Relaxed structures: TaNb6P7

One point defect at a time was put into TaNb6P7: P vacancy (site 1 of 4); P vacancy (site 4 of 4); Nb vacancy (site 2 of 3). The perfect cell has 42 atoms. Its lattice was held, and the atoms relaxed.

A neutral P vacancy (site 1 of 4) in TaNb6P7 (P-6m2), 42-atom cell, spin-polarized, relaxed in PBE (VASP):
{"group": "P31m", "cell": {"a": 5.755, "c": 23.414}, "sites": [["Nb", "3c", 0, 0.3324, 0.8576], ["Nb", "3c", 0, 0.3328, 0.1419], ["Nb", "3c", 0, 0.3329, 0.7152], ["Nb", "3c", 0, 0.3332, 0.4285], ["Nb", "3c", 0, 0.3335, 0.2853], ["Nb", "3c", 0, 0.3336, 0.5718], ["P", "1a", 0, 0, 0.0695], ["P", "1a", 0, 0, 0.2135], ["P", "1a", 0, 0, 0.3567], ["P", "1a", 0, 0, 0.5005], ["P", "1a", 0, 0, 0.6437], ["P", "1a", 0, 0, 0.7878], ["P", "2b", "1/3", "2/3", 0.0698], ["P", "2b", "1/3", "2/3", 0.2132], ["P", "2b", "1/3", "2/3", 0.3568], ["P", "2b", "1/3", "2/3", 0.5003], ["P", "2b", "1/3", "2/3", 0.6441], ["P", "2b", "1/3", "2/3", 0.7876], ["P", "2b", "1/3", "2/3", 0.9284], ["Ta", "3c", 0, 0.3327, 0.9996]]}

A neutral P vacancy (site 4 of 4) in TaNb6P7 (P-6m2), 42-atom cell, spin-polarized, relaxed in PBE (VASP):
{"group": "P-62m", "cell": {"a": 5.755, "c": 23.414}, "sites": [["Nb", "6i", 0, 0.3327, 0.4288], ["Nb", "6i", 0, 0.333, 0.2865], ["Nb", "6i", 0, 0.3336, 0.1431], ["P", "2d", "1/3", "2/3", 0.5], ["P", "2e", 0, 0, 0.0719], ["P", "2e", 0, 0, 0.215], ["P", "2e", 0, 0, 0.359], ["P", "4h", "1/3", "2/3", 0.0718], ["P", "4h", "1/3", "2/3", 0.2153], ["P", "4h", "1/3", "2/3", 0.3589], ["Ta", "3f", 0, 0.3332, 0]]}

A neutral Nb vacancy (site 2 of 3) in TaNb6P7 (P-6m2), 42-atom cell, spin-polarized, relaxed in PBE (VASP):
{"group": "P31m", "cell": {"a": 5.755, "c": 23.414}, "sites": [["Nb", "1a", 0, 0, 0.145], ["Nb", "1a", 0, 0, 0.4264], ["Nb", "1a", 0, 0, 0.5704], ["Nb", "1a", 0, 0, 0.7139], ["Nb", "1a", 0, 0, 0.8576], ["Nb", "2b", "1/3", "2/3", 0.1451], ["Nb", "2b", "1/3", "2/3", 0.2857], ["Nb", "2b", "1/3", "2/3", 0.4263], ["Nb", "2b", "1/3", "2/3", 0.5702], ["Nb", "2b", "1/3", "2/3", 0.714], ["Nb", "2b", "1/3", "2/3", 0.8575], ["P", "3c", 0, 0.6663, 0.6424], ["P", "3c", 0, 0.6664, 0.929], ["P", "3c", 0, 0.6666, 0.7857], ["P", "3c", 0, 0.6674, 0.0722], ["P", "3c", 0, 0.6676, 0.4993], ["P", "3c", 0, 0.6681, 0.3572], ["P", "3c", 0, 0.6683, 0.2142], ["Ta", "1a", 0, 0, 0.001], ["Ta", "2b", "1/3", "2/3", 0.0012]]}
